Relaxed structures: Mg3Ir2ZnSi2

In Mg3Ir2ZnSi2, a fraction x of the Zn atoms was replaced by Cd. Every composition used one cell of 16 atoms with 2 of these sites, and the atoms and the lattice relaxed.

Mg3Ir2ZnSi2 (Cm), relaxed in r2SCAN (VASP):
{"group": "Cm", "cell": {"a": 7.154, "b": 4.141, "c": 8.651, "beta": 90.02}, "sites": [["Ir", "2a", 0.1668, 0.5, 0.1751], ["Ir", "2a", 0.4999, 0.5, 0.682], ["Mg", "2a", 0.0002, 0, 0.345], ["Mg", "2a", 0.0002, 0, 0.9997], ["Mg", "2a", 0.1666, 0.5, 0.5183], ["Si", "2a", 0.333, 0, 0.1788], ["Si", "2a", 0.3337, 0, 0.6889], ["Zn", "2a", 0.1663, 0.5, 0.8495]]}

Mg3Ir2ZnSi2 (Cm), relaxed in PBEsol (VASP):
{"group": "Cm", "cell": {"a": 7.149, "b": 4.138, "c": 8.61, "beta": 90.01}, "sites": [["Ir", "2a", 0.1667, 0.5, 0.1745], ["Ir", "2a", 0.4999, 0.5, 0.6825], ["Mg", "2a", 0.0002, 0, 0.346], ["Mg", "2a", 0.0002, 0, 0.9992], ["Mg", "2a", 0.1665, 0.5, 0.517], ["Si", "2a", 0.333, 0, 0.1782], ["Si", "2a", 0.3336, 0, 0.6899], ["Zn", "2a", 0.1665, 0.5, 0.8498]]}

Mg6Ir4ZnCdSi4 (Cm), relaxed in PBEsol (VASP):
{"group": "Cm", "cell": {"a": 18.865, "b": 4.154, "c": 7.188, "beta": 112.33}, "sites": [["Cd", "2a", 0.4294, 0, 0.7596], ["Ir", "2a", 0.0888, 0, 0.423], ["Ir", "2a", 0.0916, 0.5, 0.9251], ["Ir", "2a", 0.3388, 0.5, 0.841], ["Ir", "2a", 0.3393, 0, 0.3367], ["Mg", "2a", 0.0009, 0.5, 0.4872], ["Mg", "2a", 0.0026, 0, 0.0155], ["Mg", "2a", 0.1728, 0.5, 0.6738], ["Mg", "2a", 0.1741, 0, 0.1733], ["Mg", "2a", 0.2572, 0, 0.5919], ["Mg", "2a", 0.2573, 0.5, 0.0892], ["Si", "2a", 0.0895, 0, 0.7577], ["Si", "2a", 0.0929, 0.5, 0.2595], ["Si", "2a", 0.3392, 0.5, 0.5039], ["Si", "2a", 0.3419, 0, 0.0093], ["Zn", "2a", 0.421, 0.5, 0.2571]]}

Mg3Ir2CdSi2 (Cm), relaxed in r2SCAN (VASP):
{"group": "Cm", "cell": {"a": 7.219, "b": 4.176, "c": 8.896, "beta": 90.01}, "sites": [["Cd", "2a", 0.1665, 0.5, 0.8535], ["Ir", "2a", 0.1667, 0.5, 0.1837], ["Ir", "2a", 0.4999, 0.5, 0.6702], ["Mg", "2a", 0.0001, 0, 0.3467], ["Mg", "2a", 0.0002, 0, 0.0133], ["Mg", "2a", 0.1665, 0.5, 0.5127], ["Si", "2a", 0.3331, 0, 0.186], ["Si", "2a", 0.3337, 0, 0.6711]]}

Mg3Ir2CdSi2 (Cm), relaxed in PBEsol (VASP):
{"group": "Cm", "cell": {"a": 7.213, "b": 4.172, "c": 8.833, "beta": 90.01}, "sites": [["Cd", "2a", 0.1665, 0.5, 0.8534], ["Ir", "2a", 0.1667, 0.5, 0.183], ["Ir", "2a", 0.4999, 0.5, 0.6721], ["Mg", "2a", 0.0001, 0, 0.3476], ["Mg", "2a", 0.0001, 0, 0.011], ["Mg", "2a", 0.1665, 0.5, 0.512], ["Si", "2a", 0.3331, 0, 0.1854], ["Si", "2a", 0.3337, 0, 0.6727]]}
